Relaxed structures: AlBN2

In AlBN2, one B atom in 9 was replaced by Be, Si or Ge. All runs used one cell of 36 atoms, in which the atoms and the lattice relaxed.

Be substituting for B in AlBN2 (P3m1), 1 in 9, relaxed in r2SCAN (VASP):
{"group": "R3m", "cell": {"a": 8.614, "c": 13.998}, "sites": [["Al", "9b", 0.1089, 0.5545, 0.7228], ["Al", "9b", 0.1105, 0.5553, 0.0575], ["Al", "9b", 0.1108, 0.2217, 0.722], ["B", "3a", 0, 0, 0.216], ["B", "3a", 0, 0, 0.5499], ["B", "18c", 0.0072, 0.3364, 0.8833], ["Be", "3a", 0, 0, 0.8844], ["N", "3a", 0, 0, 0.1062], ["N", "3a", 0, 0, 0.4411], ["N", "3a", 0, 0, 0.7684], ["N", "9b", 0.0891, 0.5445, 0.5903], ["N", "9b", 0.1095, 0.5548, 0.2547], ["N", "9b", 0.1103, 0.2205, 0.2548], ["N", "18c", 0.0011, 0.3336, 0.7747]]}

Be substituting for B in AlBN2 (P3m1), 1 in 9, relaxed in PBEsol (VASP):
{"group": "R3m", "cell": {"a": 8.591, "c": 14.054}, "sites": [["Al", "9b", 0.109, 0.5545, 0.7222], ["Al", "9b", 0.1105, 0.5553, 0.0567], ["Al", "9b", 0.111, 0.222, 0.7215], ["B", "3a", 0, 0, 0.2162], ["B", "3a", 0, 0, 0.5503], ["B", "18c", 0.0065, 0.3365, 0.8837], ["Be", "3a", 0, 0, 0.8853], ["N", "3a", 0, 0, 0.1071], ["N", "3a", 0, 0, 0.4418], ["N", "3a", 0, 0, 0.7692], ["N", "9b", 0.089, 0.5445, 0.5898], ["N", "9b", 0.1094, 0.5547, 0.2541], ["N", "9b", 0.1105, 0.221, 0.2541], ["N", "18c", 0.0009, 0.3336, 0.7755]]}

Si substituting for B in AlBN2 (P3m1), 1 in 9, spin-polarized, relaxed in r2SCAN (VASP):
{"group": "R3m", "cell": {"a": 8.635, "c": 14.055}, "sites": [["Al", "9b", 0.1086, 0.2172, 0.0559], ["Al", "9b", 0.1095, 0.5547, 0.3879], ["Al", "9b", 0.1103, 0.5552, 0.0581], ["B", "3a", 0, 0, 0.2203], ["B", "3a", 0, 0, 0.5494], ["B", "18c", 0.0033, 0.3258, 0.2152], ["N", "3a", 0, 0, 0.1153], ["N", "3a", 0, 0, 0.4402], ["N", "3a", 0, 0, 0.7715], ["N", "9b", 0.0844, 0.5422, 0.5871], ["N", "9b", 0.1083, 0.5542, 0.9223], ["N", "9b", 0.1105, 0.2211, 0.5874], ["N", "18c", 0.0004, 0.3315, 0.1066], ["Si", "3a", 0, 0, 0.8968]]}

Si substituting for B in AlBN2 (P3m1), 1 in 9, spin-polarized, relaxed in PBEsol (VASP):
{"group": "R3m", "cell": {"a": 8.62, "c": 14.108}, "sites": [["Al", "9b", 0.1087, 0.2173, 0.7225], ["Al", "9b", 0.109, 0.5545, 0.054], ["Al", "9b", 0.1103, 0.5552, 0.7242], ["B", "3a", 0, 0, 0.2163], ["B", "3a", 0, 0, 0.8874], ["B", "18c", 0.0035, 0.3262, 0.8821], ["N", "3a", 0, 0, 0.1075], ["N", "3a", 0, 0, 0.4381], ["N", "3a", 0, 0, 0.7825], ["N", "9b", 0.0836, 0.5418, 0.2536], ["N", "9b", 0.1084, 0.5542, 0.5884], ["N", "9b", 0.1107, 0.2213, 0.2534], ["N", "18c", 0.0004, 0.3317, 0.774], ["Si", "3a", 0, 0, 0.563]]}

Ge substituting for B in AlBN2 (P3m1), 1 in 9, spin-polarized, relaxed in r2SCAN (VASP):
{"group": "R3m", "cell": {"a": 8.719, "c": 14.016}, "sites": [["Al", "9b", 0.1087, 0.5544, 0.3869], ["Al", "9b", 0.109, 0.5545, 0.7238], ["Al", "9b", 0.1101, 0.5551, 0.059], ["B", "3a", 0, 0, 0.217], ["B", "3a", 0, 0, 0.5499], ["B", "18c", 0.0018, 0.3201, 0.2157], ["Ge", "3a", 0, 0, 0.8977], ["N", "3a", 0, 0, 0.1086], ["N", "3a", 0, 0, 0.4397], ["N", "3a", 0, 0, 0.7662], ["N", "9b", 0.0656, 0.5328, 0.5902], ["N", "9b", 0.1102, 0.5551, 0.9208], ["N", "9b", 0.1103, 0.2207, 0.5875], ["N", "18c", 0.002, 0.3341, 0.7737]]}

Ge substituting for B in AlBN2 (P3m1), 1 in 9, spin-polarized, relaxed in PBEsol (VASP):
{"group": "R3m", "cell": {"a": 8.705, "c": 14.063}, "sites": [["Al", "9b", 0.1084, 0.5542, 0.3865], ["Al", "9b", 0.109, 0.5545, 0.7238], ["Al", "9b", 0.1101, 0.5551, 0.0583], ["B", "3a", 0, 0, 0.2174], ["B", "3a", 0, 0, 0.55], ["B", "18c", 0.0021, 0.3208, 0.216], ["Ge", "3a", 0, 0, 0.8975], ["N", "3a", 0, 0, 0.1092], ["N", "3a", 0, 0, 0.4403], ["N", "3a", 0, 0, 0.7663], ["N", "9b", 0.065, 0.5325, 0.5901], ["N", "9b", 0.1103, 0.5551, 0.9203], ["N", "9b", 0.1105, 0.221, 0.5868], ["N", "18c", 0.0018, 0.3339, 0.7743]]}
